Relaxed structures: Nb2MoRu

In Nb2MoRu, every Ru atom was replaced by Cu, Ir or Pt. Each began in the structure of Nb2MoRu, and the atoms and the lattice relaxed within its symmetry.

Nb2MoRu (P4/mmm), relaxed in OFR2 (VASP):
{"group": "P4/mmm", "cell": {"a": 3.176, "c": 6.343}, "sites": [["Mo", "1c", 0.5, 0.5, 0], ["Nb", "2g", 0, 0, 0.2474], ["Ru", "1d", 0.5, 0.5, 0.5]]}

Nb2MoRu (P4/mmm), relaxed in LDA (SIESTA):
{"group": "P4/mmm", "cell": {"a": 3.157, "c": 6.296}, "sites": [["Mo", "1c", 0.5, 0.5, 0], ["Nb", "2g", 0, 0, 0.2476], ["Ru", "1d", 0.5, 0.5, 0.5]]}

Nb2MoCu (P4/mmm), relaxed in OFR2 (VASP):
{"group": "P4/mmm", "cell": {"a": 3.241, "c": 5.947}, "sites": [["Cu", "1d", 0.5, 0.5, 0.5], ["Mo", "1c", 0.5, 0.5, 0], ["Nb", "2g", 0, 0, 0.2528]]}

Nb2MoCu (P4/mmm), relaxed in LDA (SIESTA):
{"group": "P4/mmm", "cell": {"a": 3.218, "c": 5.886}, "sites": [["Cu", "1d", 0.5, 0.5, 0.5], ["Mo", "1c", 0.5, 0.5, 0], ["Nb", "2g", 0, 0, 0.2539]]}

Nb2MoIr (P4/mmm), unstable to distortion according to a learned potential, relaxed in PBEsol (VASP):
{"group": "P4/mmm", "cell": {"a": 3.209, "c": 6.247}, "sites": [["Ir", "1d", 0.5, 0.5, 0.5], ["Mo", "1c", 0.5, 0.5, 0], ["Nb", "2g", 0, 0, 0.2452]]}

Nb2MoIr (P4/mmm), unstable to distortion according to a learned potential, relaxed in OFR2 (VASP):
{"group": "P4/mmm", "cell": {"a": 3.216, "c": 6.262}, "sites": [["Ir", "1d", 0.5, 0.5, 0.5], ["Mo", "1c", 0.5, 0.5, 0], ["Nb", "2g", 0, 0, 0.2455]]}

Nb2MoIr (P4/mmm), unstable to distortion according to a learned potential, relaxed in LDA (SIESTA):
{"group": "P4/mmm", "cell": {"a": 3.196, "c": 6.218}, "sites": [["Ir", "1d", 0.5, 0.5, 0.5], ["Mo", "1c", 0.5, 0.5, 0], ["Nb", "2g", 0, 0, 0.2456]]}

Nb2MoPt (P4/mmm), unstable to distortion according to a learned potential, relaxed in OFR2 (VASP):
{"group": "P4/mmm", "cell": {"a": 3.259, "c": 6.196}, "sites": [["Mo", "1c", 0.5, 0.5, 0], ["Nb", "2g", 0, 0, 0.2409], ["Pt", "1d", 0.5, 0.5, 0.5]]}

Nb2MoPt (P4/mmm), unstable to distortion according to a learned potential, relaxed in LDA (SIESTA):
{"group": "P4/mmm", "cell": {"a": 3.242, "c": 6.138}, "sites": [["Mo", "1c", 0.5, 0.5, 0], ["Nb", "2g", 0, 0, 0.2418], ["Pt", "1d", 0.5, 0.5, 0.5]]}
